Relaxed structures: ZnSiN2

In ZnSiN2, one Si atom in 8 was replaced by V, Fe or Nb. All runs used one cell of 32 atoms, in which the atoms and the lattice relaxed.

V substituting for Si in ZnSiN2 (Pna21), 1 in 8, spin-polarized, relaxed in HSE06:
32
Lattice="-5.2894 0.0034 -5.0424 5.2918 -0.0059 -5.0449 0.0067 -6.2757 -5.0452" pbc="T T T"
N 0.585 -5.315 -13.072
Si -0.378 -3.936 -12.572
N 2.367 -5.67 -10.866
N -2.976 -5.646 -10.87
N -0.279 -3.773 -10.836
Zn 0.469 -5.508 -10.104
Zn -2.173 -3.945 -10.094
Zn 3.094 -3.923 -10.085
Si 0.387 -2.356 -10.083
N 0.293 -2.525 -8.339
N 0.588 -5.326 -8.069
N -2.074 -4.099 -8.055
N 3.235 -4.105 -8.033
Si -3.025 -5.486 -7.56
Si 2.262 -5.492 -7.57
Si -0.389 -3.948 -7.603
Zn -3.072 -2.353 -7.56
Zn 2.211 -2.367 -7.586
Zn -0.451 -0.777 -7.584
N -0.338 -3.821 -5.871
N -3.225 -2.183 -5.506
N 2.203 -2.206 -5.535
N -0.652 -0.889 -5.546
N 4.748 -0.945 -5.504
V 0.406 -2.341 -5.053
Zn 0.447 -5.485 -5.033
Si -2.309 -0.763 -5.042
Si 3.072 -0.78 -5.044
N -2.367 -0.609 -3.298
N 2.94 -0.615 -3.303
N 0.291 -2.506 -3.198
Zn -0.455 -0.762 -2.515

V substituting for Si in ZnSiN2 (Pna21), 1 in 8, spin-polarized, relaxed in PBEsol:
32
Lattice="-5.2833 0.0029 -5.045 5.2869 -0.0065 -5.0487 0.0074 -6.2435 -5.0491" pbc="T T T"
N 0.576 -5.301 -13.095
Si -0.381 -3.916 -12.583
N -2.982 -5.606 -10.872
N 2.355 -5.628 -10.867
N -0.287 -3.769 -10.838
Zn 0.469 -5.487 -10.106
Zn -2.172 -3.927 -10.095
Zn 3.096 -3.902 -10.086
Si 0.393 -2.346 -10.092
N 0.304 -2.5 -8.34
N -2.334 -0.621 -8.344
N 0.578 -5.311 -8.086
N -2.082 -4.064 -8.072
N 3.223 -4.07 -8.052
Si -3.027 -5.458 -7.565
Si 2.255 -5.464 -7.576
Si -0.393 -3.926 -7.611
Zn 2.206 -2.354 -7.579
Zn -3.069 -2.339 -7.56
Zn -0.447 -0.778 -7.576
N -0.347 -3.812 -5.871
N 2.21 -2.208 -5.551
N -0.641 -0.876 -5.559
N -3.211 -2.186 -5.523
N 4.753 -0.928 -5.521
V 0.413 -2.333 -5.054
Zn 0.446 -5.45 -5.03
Si -2.301 -0.76 -5.044
Si 3.073 -0.775 -5.049
N -2.352 -0.618 -3.293
N 0.302 -2.48 -3.195
Zn -0.452 -0.76 -2.512

V substituting for Si in ZnSiN2 (Pna21), 1 in 8, spin-polarized, relaxed in r2SCAN:
32
Lattice="-5.2858 0.0033 -5.046 5.2876 -0.0068 -5.0478 0.0068 -6.2635 -5.0491" pbc="T T T"
N 0.581 -5.308 -13.085
Si -0.379 -3.928 -12.579
N 2.361 -5.658 -10.873
N -2.98 -5.632 -10.878
N -0.282 -3.771 -10.841
Zn 0.466 -5.502 -10.109
Zn -2.175 -3.939 -10.1
Zn 3.09 -3.916 -10.089
Si 0.389 -2.353 -10.089
N 0.296 -2.518 -8.343
N 0.584 -5.32 -8.08
N -2.077 -4.088 -8.066
N 3.23 -4.093 -8.042
Si -3.025 -5.476 -7.565
Si 2.258 -5.482 -7.576
Si -0.392 -3.941 -7.61
Zn 2.21 -2.362 -7.586
Zn -3.068 -2.348 -7.562
Zn -0.449 -0.778 -7.584
N -0.348 -3.822 -5.877
N -0.652 -0.879 -5.558
N -3.219 -2.183 -5.513
N 2.213 -2.208 -5.546
N 4.749 -0.94 -5.51
V 0.409 -2.339 -5.056
Zn 0.444 -5.47 -5.033
Si -2.307 -0.761 -5.045
Si 3.072 -0.778 -5.047
N -2.361 -0.61 -3.3
N 2.941 -0.617 -3.305
N 0.297 -2.495 -3.191
Zn -0.452 -0.762 -2.514

V substituting for Si in ZnSiN2 (Pna21), 1 in 8, spin-polarized, relaxed in r2SCAN+rVV10:
32
Lattice="-5.2756 0.0033 -5.0374 5.2774 -0.0071 -5.0393 0.0071 -6.2501 -5.0406" pbc="T T T"
N 0.578 -5.299 -13.065
Si -0.379 -3.92 -12.558
N -2.976 -5.619 -10.859
N 2.355 -5.644 -10.853
N -0.283 -3.765 -10.822
Zn 0.465 -5.491 -10.091
Zn -2.172 -3.932 -10.082
Zn 3.083 -3.907 -10.071
Si 0.389 -2.348 -10.072
N 0.298 -2.511 -8.327
N -2.338 -0.614 -8.335
N 0.581 -5.31 -8.068
N -2.075 -4.077 -8.054
N 3.222 -4.083 -8.03
Si -3.02 -5.464 -7.552
Si 2.253 -5.471 -7.563
Si -0.392 -3.932 -7.597
Zn 2.207 -2.358 -7.572
Zn -0.446 -0.777 -7.57
Zn -3.06 -2.343 -7.549
N -0.349 -3.816 -5.866
N -0.649 -0.875 -5.551
N -3.211 -2.18 -5.506
N 2.211 -2.205 -5.538
N 4.742 -0.936 -5.503
Zn 0.442 -5.457 -5.023
V 0.41 -2.334 -5.048
Si -2.301 -0.759 -5.036
Si 3.067 -0.776 -5.039
N -2.355 -0.61 -3.293
N 0.299 -2.488 -3.185
Zn -0.45 -0.76 -2.509

Fe substituting for Si in ZnSiN2 (Pna21), 1 in 8, spin-polarized, relaxed in HSE06:
32
Lattice="-5.2816 -0.0235 -5.0509 5.2947 0.0018 -5.0647 -0.0083 -6.2654 -5.0713" pbc="T T T"
N 0.577 -5.317 -13.118
Si -0.387 -3.935 -12.613
N -2.948 -5.665 -10.914
N 2.355 -5.663 -10.914
N -0.285 -3.786 -10.871
Zn 0.48 -5.505 -10.127
Zn -2.183 -3.945 -10.129
Zn 3.098 -3.925 -10.126
Si 0.39 -2.369 -10.115
N 0.293 -2.538 -8.374
N 0.58 -5.329 -8.096
N -2.083 -4.108 -8.096
N 3.226 -4.101 -8.074
Si -3.036 -5.49 -7.59
Si 2.26 -5.487 -7.611
Si -0.4 -3.949 -7.631
Zn -3.086 -2.371 -7.587
Zn 2.206 -2.37 -7.602
Zn -0.439 -0.801 -7.629
N -0.363 -3.819 -5.906
N 2.209 -2.179 -5.593
N -0.643 -0.913 -5.574
N -3.226 -2.205 -5.519
N 4.759 -0.92 -5.516
Zn 0.445 -5.461 -5.054
Fe 0.402 -2.346 -5.058
Si 3.074 -0.784 -5.064
Si -2.317 -0.801 -5.039
N -2.365 -0.623 -3.308
N 2.944 -0.619 -3.32
N 0.28 -2.485 -3.181
Zn -0.46 -0.761 -2.505

Fe substituting for Si in ZnSiN2 (Pna21), 1 in 8, spin-polarized, relaxed in PBEsol:
32
Lattice="-5.2818 -0.0179 -5.0529 5.2852 -0.0274 -5.0564 0.0074 -6.2339 -5.0828" pbc="T T T"
N 0.572 -5.321 -13.138
Si -0.386 -3.93 -12.628
N 2.349 -5.653 -10.909
N -2.963 -5.626 -10.919
N -0.287 -3.796 -10.879
Zn 0.473 -5.514 -10.138
Zn -2.172 -3.949 -10.13
Zn 3.105 -3.926 -10.128
Si 0.394 -2.375 -10.119
N 0.306 -2.519 -8.37
N -2.329 -0.658 -8.357
N 0.581 -5.32 -8.124
N -2.081 -4.077 -8.113
N 3.225 -4.081 -8.096
Si -3.03 -5.463 -7.6
Si 2.26 -5.472 -7.619
Si -0.394 -3.937 -7.642
Zn -3.072 -2.363 -7.578
Zn 2.198 -2.383 -7.585
Zn -0.447 -0.819 -7.589
N -0.349 -3.805 -5.912
N 2.208 -2.229 -5.582
N -0.642 -0.922 -5.56
N -3.211 -2.204 -5.539
N 4.753 -0.932 -5.528
Zn 0.456 -5.427 -5.06
Fe 0.405 -2.343 -5.053
Si 3.067 -0.809 -5.051
Si -2.305 -0.792 -5.043
N -2.357 -0.631 -3.299
N 0.312 -2.44 -3.192
Zn -0.467 -0.755 -2.504

Fe substituting for Si in ZnSiN2 (Pna21), 1 in 8, spin-polarized, relaxed in r2SCAN:
32
Lattice="-5.2755 -0.0213 -5.0508 5.2882 -0.007 -5.0642 -0.002 -6.2553 -5.0751" pbc="T T T"
N 0.577 -5.317 -13.125
Si -0.385 -3.934 -12.617
N -2.95 -5.652 -10.918
N 2.353 -5.66 -10.916
N -0.284 -3.786 -10.874
Zn 0.473 -5.511 -10.135
Zn -2.181 -3.945 -10.131
Zn 3.1 -3.925 -10.129
Si 0.396 -2.37 -10.115
N 0.299 -2.533 -8.373
N -2.33 -0.646 -8.368
N 0.581 -5.326 -8.108
N -2.08 -4.098 -8.103
N 3.223 -4.095 -8.083
Si -3.03 -5.482 -7.593
Si 2.258 -5.483 -7.615
Si -0.396 -3.946 -7.634
Zn -3.076 -2.367 -7.585
Zn 2.206 -2.372 -7.599
Zn -0.437 -0.808 -7.608
N -0.359 -3.825 -5.909
N 2.216 -2.193 -5.597
N -0.638 -0.91 -5.569
N -3.214 -2.203 -5.525
N 4.758 -0.922 -5.521
Zn 0.448 -5.448 -5.054
Fe 0.403 -2.343 -5.056
Si 3.073 -0.789 -5.061
Si -2.305 -0.795 -5.041
N -2.359 -0.623 -3.307
N 0.288 -2.471 -3.18
Zn -0.459 -0.759 -2.504

Fe substituting for Si in ZnSiN2 (Pna21), 1 in 8, spin-polarized, relaxed in r2SCAN+rVV10:
32
Lattice="-5.2635 -0.0214 -5.0424 5.2766 -0.0056 -5.0562 -0.0027 -6.2409 -5.0661" pbc="T T T"
N 0.573 -5.306 -13.105
Si -0.386 -3.923 -12.596
N -2.945 -5.637 -10.898
N 2.346 -5.644 -10.896
N -0.286 -3.778 -10.855
Zn 0.47 -5.498 -10.117
Zn -2.179 -3.935 -10.113
Zn 3.092 -3.914 -10.11
Si 0.396 -2.364 -10.099
N 0.3 -2.524 -8.358
N -2.323 -0.646 -8.353
N 0.577 -5.315 -8.096
N -2.078 -4.086 -8.091
N 3.213 -4.083 -8.072
Si -3.024 -5.469 -7.58
Si 2.251 -5.47 -7.602
Si -0.396 -3.936 -7.621
Zn -3.067 -2.361 -7.571
Zn 2.202 -2.365 -7.587
Zn -0.434 -0.805 -7.595
N -0.36 -3.817 -5.898
N 2.211 -2.187 -5.59
N -0.632 -0.906 -5.563
N -3.205 -2.2 -5.518
N 4.749 -0.917 -5.514
Si 3.067 -0.786 -5.053
Zn 0.446 -5.435 -5.043
Fe 0.403 -2.338 -5.048
Si -2.297 -0.794 -5.033
N -2.351 -0.624 -3.3
N 0.289 -2.465 -3.174
Zn -0.456 -0.757 -2.499

Nb substituting for Si in ZnSiN2 (Pna21), 1 in 8, spin-polarized, relaxed in HSE06:
32
Lattice="-5.3412 0.0062 -5.0687 5.3408 -0.021 -5.0684 0.0159 -6.2988 -5.0777" pbc="T T T"
N 0.599 -5.327 -13.136
Si -0.373 -3.956 -12.607
N -3.037 -5.659 -10.945
N 2.391 -5.727 -10.934
N -0.266 -3.804 -10.869
Zn 0.485 -5.537 -10.17
Zn -2.158 -3.996 -10.154
Zn 3.112 -3.975 -10.143
Si 0.394 -2.375 -10.121
N 0.296 -2.543 -8.364
N 0.606 -5.352 -8.139
N -2.096 -4.123 -8.115
N 3.289 -4.139 -8.077
Si -0.403 -3.992 -7.673
Zn 2.258 -2.393 -7.653
Si -3.054 -5.505 -7.607
Si 2.284 -5.519 -7.625
Zn -3.085 -2.367 -7.568
Zn -0.478 -0.767 -7.645
N -0.394 -3.914 -5.95
N 2.347 -2.25 -5.6
N -0.731 -0.823 -5.609
N -3.258 -2.192 -5.513
N 4.816 -0.951 -5.503
Zn 0.455 -5.501 -5.057
Nb 0.436 -2.343 -5.092
Si 3.133 -0.797 -5.076
Si -2.369 -0.741 -5.073
N -2.398 -0.598 -3.323
N 2.954 -0.626 -3.331
N 0.306 -2.487 -3.109
Zn -0.47 -0.743 -2.497

Nb substituting for Si in ZnSiN2 (Pna21), 1 in 8, spin-polarized, relaxed in PBEsol:
32
Lattice="-5.3345 0.0045 -5.0718 5.3361 -0.0226 -5.0734 0.0168 -6.2636 -5.0839" pbc="T T T"
N 0.59 -5.315 -13.161
Si -0.377 -3.938 -12.623
N 2.382 -5.679 -10.937
N -3.04 -5.618 -10.95
N -0.275 -3.802 -10.876
Zn 0.489 -5.52 -10.174
Zn -2.157 -3.98 -10.157
Zn 3.114 -3.948 -10.145
Si 0.399 -2.365 -10.137
N 0.308 -2.517 -8.371
N 0.598 -5.335 -8.159
N -2.104 -4.086 -8.135
N 3.276 -4.102 -8.099
Si -0.406 -3.967 -7.687
Si -3.055 -5.476 -7.614
Si 2.278 -5.489 -7.634
Zn -3.078 -2.353 -7.572
Zn 2.249 -2.38 -7.648
Zn -0.472 -0.773 -7.635
N -0.401 -3.898 -5.956
N 2.353 -2.25 -5.618
N -0.72 -0.819 -5.618
N -3.246 -2.195 -5.534
N 4.82 -0.933 -5.525
Zn 0.457 -5.461 -5.053
Nb 0.447 -2.34 -5.087
Si 3.133 -0.79 -5.081
Si -2.362 -0.743 -5.075
N -2.383 -0.609 -3.317
N 2.965 -0.634 -3.327
N 0.317 -2.459 -3.104
Zn -0.47 -0.737 -2.496

Nb substituting for Si in ZnSiN2 (Pna21), 1 in 8, spin-polarized, relaxed in r2SCAN:
32
Lattice="-5.3377 0.0059 -5.0729 5.3376 -0.0233 -5.0729 0.0172 -6.2848 -5.0837" pbc="T T T"
N 0.597 -5.32 -13.152
Si -0.374 -3.948 -12.619
N -3.039 -5.645 -10.957
N 2.388 -5.713 -10.945
N -0.268 -3.803 -10.878
Zn 0.485 -5.533 -10.178
Zn -2.159 -3.991 -10.162
Zn 3.111 -3.967 -10.15
Si 0.396 -2.373 -10.131
N 0.3 -2.535 -8.372
N 0.604 -5.344 -8.153
N -2.098 -4.11 -8.129
N 3.286 -4.127 -8.089
Si -0.404 -3.983 -7.684
Zn 2.257 -2.389 -7.655
Si -3.053 -5.494 -7.615
Si 2.281 -5.508 -7.634
Zn -3.08 -2.361 -7.573
Zn -0.476 -0.771 -7.645
N -0.4 -3.914 -5.96
N 2.358 -2.254 -5.614
N -0.732 -0.817 -5.619
N -3.253 -2.192 -5.523
N 4.818 -0.947 -5.512
Zn 0.454 -5.484 -5.057
Nb 0.441 -2.343 -5.092
Si 3.134 -0.796 -5.081
Si -2.367 -0.741 -5.077
N -2.394 -0.6 -3.325
N 2.956 -0.629 -3.334
N 0.312 -2.473 -3.101
Zn -0.468 -0.74 -2.496

Nb substituting for Si in ZnSiN2 (Pna21), 1 in 8, spin-polarized, relaxed in r2SCAN+rVV10:
32
Lattice="-5.3269 0.0063 -5.0633 5.3276 -0.0236 -5.064 0.018 -6.2706 -5.0743" pbc="T T T"
N 0.594 -5.31 -13.13
Si -0.373 -3.939 -12.596
N 2.383 -5.698 -10.923
N -3.035 -5.631 -10.935
N -0.268 -3.796 -10.857
Zn 0.485 -5.522 -10.159
Zn -2.154 -3.984 -10.142
Zn 3.105 -3.956 -10.13
Si 0.397 -2.368 -10.113
N 0.302 -2.527 -8.356
N 0.602 -5.334 -8.14
N -2.095 -4.098 -8.115
N 3.278 -4.116 -8.077
Si -0.404 -3.974 -7.67
Si -3.048 -5.481 -7.6
Si 2.276 -5.496 -7.62
Zn -3.071 -2.356 -7.558
Zn 2.254 -2.384 -7.641
Zn -0.472 -0.769 -7.63
N -0.401 -3.906 -5.948
N 2.358 -2.251 -5.606
N -0.729 -0.813 -5.611
N -3.244 -2.189 -5.514
N 4.811 -0.942 -5.504
Nb 0.443 -2.337 -5.084
Si 3.13 -0.794 -5.072
Si -2.362 -0.739 -5.067
Zn 0.453 -5.47 -5.046
N -2.387 -0.6 -3.318
N 2.952 -0.63 -3.327
N 0.314 -2.466 -3.094
Zn -0.467 -0.737 -2.491
